Relaxed structures: BiVO4

Hydrostatic pressure was applied to BiVO4. The atoms and the lattice relaxed at each pressure.

BiVO4 (I41/amd), at 3 GPa, relaxed in PBEsol (VASP):
{"group": "I4_1/amd", "origin": 2, "cell": {"a": 7.232, "c": 6.388}, "sites": [["Bi", "4b", 0, 0.25, 0.375], ["O", "16h", 0, 0.0674, 0.7045], ["V", "4a", 0, 0.25, 0.875]]}

BiVO4 (I41/amd), at 6 GPa, relaxed in PBEsol (VASP):
{"group": "I4_1/amd", "origin": 2, "cell": {"a": 7.17, "c": 6.363}, "sites": [["Bi", "4b", 0, 0.25, 0.375], ["O", "16h", 0, 0.0666, 0.7041], ["V", "4a", 0, 0.25, 0.875]]}

BiVO4 (I41/amd), at 9 GPa, relaxed in PBEsol (VASP):
{"group": "I4_1/amd", "origin": 2, "cell": {"a": 7.116, "c": 6.338}, "sites": [["Bi", "4b", 0, 0.25, 0.375], ["O", "16h", 0, 0.0658, 0.7037], ["V", "4a", 0, 0.25, 0.875]]}

BiVO4 (I41/amd), at 12 GPa, relaxed in PBEsol (VASP):
{"group": "I4_1/amd", "origin": 2, "cell": {"a": 7.068, "c": 6.315}, "sites": [["Bi", "4b", 0, 0.25, 0.375], ["O", "16h", 0, 0.0652, 0.7033], ["V", "4a", 0, 0.25, 0.875]]}
